Orthorhombic Cu4Zn2SiGeS8 from first principles

This crystal was derived from Cu2ZnGeS4 (I-42m) by replacing 50% of the Ge by Si in an ordered pattern.

We optimised the atoms and lattice with plane-wave r2SCAN in VASP, keeping the symmetry. For comparison we relaxed it with the hybrid HSE06 (VASP) and PBEsol (GPAW).

Computing times, on virtual CPUs of a shared AMD EPYC server
Method | k-points | One run
r2SCAN (VASP) | 4×4×3 | not given
r2SCAN (GPAW) | 4×4×3 | 17 min on 8 CPUs
PBEsol (GPAW) | 4×4×3 | 11 min on 2 CPUs
LAK (VASP) | 4×4×3 | not given
HSE06 (VASP) | 3×3×2 | not given
MN12-SX (VASP) | 2×2×2 | not given
One run is the wall time to compute the 16-atom cell from scratch, at fixed geometry with those k-points, plus any analysis of its bands, orbitals and charges, which differs between methods. Semilocal runs correct the energies, forces and stresses of HSE06 (VASP) for a coarse k-mesh, and a single run's time leaves them out.

The formation energy's elemental references include the S8 molecule. The HSE06 k-mesh is coarse, which can put its gap about 0.05 eV off.

Property | r2SCAN | HSE06 | PBEsol
Band gap (eV) | 1.01 | 2.02 | 0.61
Formation energy (eV/atom) | −0.627 | −0.625 | −0.541
Volume per atom (Å³) | 18.20 | 18.49 | 17.99
Harmonic-mean electron mass (m_e) | 0.247 | n/a | 0.177
Harmonic-mean hole mass (m_e) | 0.51 | n/a | 0.37

In r2SCAN the gap is direct in this ordered cell; the valence edge is mainly Cu d and S p; the conduction edge is mainly Ge s, S s and S p. HLE16 in the program VASP disagrees on the harmonic-mean electron mass, giving 0.434 m_e.

At 0 K, the machine-learned potential MACE-MPA-0 finds no imaginary vibration in a supercell of 64 atoms.

{"space_group": "Amm2 (No. 38)", "abc_angstrom": [7.429, 7.426, 10.555], "angles": [90, 90, 90], "sites": [["S", "4c", 0.2329, 0, 0.6222], ["S", "4c", 0.2578, 0, 0.1273], ["S", "4d", 0, 0.2337, 0.379], ["S", "4e", 0.5, 0.2587, 0.3716], ["Cu", "8f", 0.2477, 0.2504, 0.2499], ["Zn", "2a", 0, 0, 0.001], ["Zn", "2b", 0.5, 0, 0.4992], ["Si", "2a", 0, 0, 0.5003], ["Ge", "2b", 0.5, 0, 0.9998]]}